Relaxed structures: Ag2HgBr2I2

In Ag2HgBr2I2, every Hg atom was replaced by Zn or Cd. Each began in the structure of Ag2HgBr2I2, and the atoms and the lattice relaxed within its symmetry.

Ag2HgBr2I2 (P1), relaxed in PBEsol (our DFT code):
7
Lattice="5.986 -0.0017 -0.0018 -0.0143 6.2384 0.0324 -2.9163 -2.9603 6.2303" pbc="T T T"
Ag 0.022 0.033 0.049
Br 1.597 4.751 1.571
I 4.375 1.482 1.75
Ag 0.044 3.234 3.128
I -1.601 -1.259 4.483
Br 1.615 1.737 4.692
Hg 0.091 0.139 6.191

Ag2HgBr2I2 (P1), relaxed in LDA (VASP):
7
Lattice="5.8392 -0.0003 0.0003 -0.0127 6.1294 -0.0029 -2.8432 -2.9438 6.0981" pbc="T T T"
Ag 0.022 0.012 0.046
Br 1.589 4.719 1.564
I 4.239 1.421 1.732
Ag 0.06 3.166 3.038
I -1.619 -1.249 4.355
Br 1.62 1.643 4.514
Hg 0.091 0.108 6.042

Ag2HgBr2I2 (P1), relaxed in r2SCAN-L (VASP):
7
Lattice="6.0536 -0.0014 0.0091 -0.0142 6.3897 -0.0158 -2.9381 -3.0814 6.3859" pbc="T T T"
Ag 0.034 -0.012 0.054
Br 1.653 4.876 1.588
I 4.406 1.528 1.775
Ag 0.082 3.316 3.172
I -1.652 -1.31 4.601
Br 1.622 1.714 4.77
Hg 0.107 0.077 6.318

Ag2HgBr2I2 (P1), relaxed in r2SCAN+SOC (our DFT code):
7
Lattice="6.0578 -0.0037 0.0084 -0.0166 6.3518 0.005 -2.9397 -3.0412 6.3673" pbc="T T T"
Ag 0.03 0.001 0.051
Br 1.632 4.82 1.568
I 4.425 1.541 1.756
Ag 0.074 3.298 3.182
I -1.614 -1.291 4.605
Br 1.599 1.735 4.803
Hg 0.103 0.095 6.314

Ag2HgBr2I2 (P1), relaxed in optB88-vdW (CP2K):
7
Lattice="6.1502 0.0028 0.0142 -0.0101 6.3456 -0.082 -2.9819 -3.1292 6.3368" pbc="T T T"
Ag 0.019 6.271 -0.062
Br 1.703 4.92 1.6
I 4.443 1.473 1.759
Ag 0.122 3.261 3.102
I -1.715 -1.326 4.548
Br 1.685 1.567 4.607
Hg 0.109 0.068 6.267

Ag2ZnBr2I2 (P1), relaxed in r2SCAN (our DFT code):
7
Lattice="6.0108 -0.0114 -0.003 -0.0244 6.2002 -0.0013 -2.9251 -2.9711 6.1881" pbc="T T T"
Ag 0.014 0.045 0.028
Br 1.669 4.615 1.434
I 4.261 1.573 1.597
Ag 0.065 3.141 3.101
I -1.459 -1.184 4.546
Br 1.53 1.524 4.735
Zn 0.066 0.213 6.16

Ag2ZnBr2I2 (P1), relaxed in LDA (VASP):
7
Lattice="5.7742 -0.0097 -0.0049 -0.0222 5.9769 -0.0092 -2.8127 -2.8727 5.9385" pbc="T T T"
Ag 0.01 0.028 0.028
Br 1.63 4.512 1.437
I 4.071 1.462 1.576
Ag 0.061 3.031 2.967
I -1.467 -1.135 4.318
Br 1.53 1.443 4.47
Zn 0.063 0.201 5.903

Ag2ZnBr2I2 (P1), relaxed in r2SCAN+SOC (our DFT code):
7
Lattice="6.0092 -0.012 -0.0026 -0.025 6.2019 -0.0022 -2.9236 -2.9725 6.1867" pbc="T T T"
Ag 0.016 0.044 0.028
Br 1.668 4.616 1.435
I 4.26 1.572 1.597
Ag 0.067 3.14 3.101
I -1.46 -1.185 4.543
Br 1.53 1.524 4.733
Zn 0.065 0.213 6.158

Ag2CdBr2I2 (P1), relaxed in PBEsol (our DFT code):
7
Lattice="5.9812 -0.0024 -0.0246 -0.0153 6.2188 0.0227 -2.937 -2.9605 6.2574" pbc="T T T"
Ag 0.019 0.055 0.037
Br 1.577 4.711 1.555
I 4.341 1.479 1.698
Ag 0.031 3.182 3.137
I -1.573 -1.272 4.52
Br 1.604 1.675 4.699
Cd 0.054 0.216 6.218

Ag2CdBr2I2 (P1), relaxed in r2SCAN (our DFT code):
7
Lattice="6.0691 -0.0066 -0.0241 -0.0199 6.3528 -0.0005 -2.9771 -3.0461 6.388" pbc="T T T"
Ag 0.024 0.05 0.038
Br 1.595 4.79 1.546
I 4.397 1.536 1.699
Ag 0.052 3.239 3.191
I -1.58 -1.318 4.631
Br 1.6 1.678 4.804
Cd 0.052 0.202 6.337

Ag2CdBr2I2 (P1), relaxed in LDA (VASP):
7
Lattice="5.8418 -0.0015 -0.0224 -0.0141 6.0993 -0.0136 -2.8673 -2.9401 6.1143" pbc="T T T"
Ag 0.016 0.028 0.034
Br 1.572 4.676 1.547
I 4.208 1.419 1.676
Ag 0.052 3.111 3.039
I -1.591 -1.26 4.386
Br 1.608 1.573 4.511
Cd 0.054 0.184 6.058

Ag2CdBr2I2 (P1), relaxed in r2SCAN-L (VASP):
7
Lattice="6.0489 -0.0122 -0.0211 -0.0256 6.375 -0.0263 -2.9614 -3.0799 6.3784" pbc="T T T"
Ag 0.032 0.036 0.04
Br 1.611 4.828 1.554
I 4.351 1.522 1.697
Ag 0.059 3.239 3.178
I -1.607 -1.318 4.602
Br 1.618 1.63 4.75
Cd 0.056 0.18 6.314

Ag2CdBr2I2 (P1), relaxed in r2SCAN+SOC (our DFT code):
7
Lattice="6.066 -0.0068 -0.0237 -0.02 6.3544 -0.0013 -2.9751 -3.0475 6.3872" pbc="T T T"
Ag 0.024 0.048 0.039
Br 1.595 4.793 1.547
I 4.394 1.536 1.699
Ag 0.054 3.24 3.19
I -1.582 -1.319 4.629
Br 1.6 1.678 4.802
Cd 0.052 0.201 6.335

Ag2CdBr2I2 (P1), relaxed in optB88-vdW (CP2K):
7
Lattice="6.1161 -0.0077 -0.0139 -0.0213 6.3583 -0.0778 -2.9893 -3.1261 6.3452" pbc="T T T"
Ag 0.026 -0.007 0.017
Br 1.665 4.882 1.564
I 4.367 1.489 1.698
Ag 0.105 3.21 3.125
I -1.663 -1.324 4.553
Br 1.662 1.517 4.64
Cd 0.058 0.146 6.274
